Relaxed structures: Cu2STe

Sheets with different numbers of (001) layers were taken from layered Cu2STe, stacked as in the bulk. Indices refer to the conventional cell of the ordered crystal (P4mm). Each sheet stands free in vacuum, and its atoms and in-plane lattice relaxed.

A sheet of Cu2STe (P4mm), 1 layer, unstable to distortion according to a learned potential, relaxed in PBE+D3(BJ):
4
Lattice="3.5813 0 0 0 3.5813 0 0 0 16.2101" pbc="T T F"
S 1.791 1.791 6.44
Cu 1.791 0 7.834
Cu 0 1.791 7.834
Te 0 0 9.831

A sheet of Cu2STe (P4mm), 2 layers, relaxed in PBE+D3(BJ):
8
Lattice="3.6391 0 0 0 3.6391 0 0 0 21.59" pbc="T T F"
S 1.82 1.82 6.376
Cu 1.82 0 7.751
Cu 0 1.82 7.751
Te 0 0 9.664
S 1.82 1.82 11.95
Cu 1.82 0 13.331
Cu 0 1.82 13.331
Te 0 0 15.241

A sheet of Cu2STe (P4mm), 3 layers, relaxed in PBE+D3(BJ):
12
Lattice="3.6604 0 0 0 3.6604 0 0 0 26.9698" pbc="T T F"
S 1.83 1.83 6.415
Cu 1.83 0 7.772
Cu 0 1.83 7.772
Te 0 0 9.672
S 1.83 1.83 11.853
Cu 1.83 0 13.238
Cu 0 1.83 13.238
Te 0 0 15.101
S 1.83 1.83 17.322
Cu 1.83 0 18.698
Cu 0 1.83 18.698
Te 0 0 20.591

A sheet of Cu2STe (P4mm), 4 layers, relaxed in PBE+D3(BJ):
16
Lattice="3.6688 0 0 0 3.6688 0 0 0 32.3497" pbc="T T F"
S 1.834 1.834 6.414
Cu 1.834 0 7.763
Cu 0 1.834 7.763
Te 0 0 9.658
S 1.834 1.834 11.846
Cu 1.834 0 13.222
Cu 0 1.834 13.222
Te 0 0 15.081
S 1.834 1.834 17.25
Cu 1.834 0 18.632
Cu 0 1.834 18.632
Te 0 0 20.49
S 1.834 1.834 22.726
Cu 1.834 0 24.093
Cu 0 1.834 24.093
Te 0 0 25.983
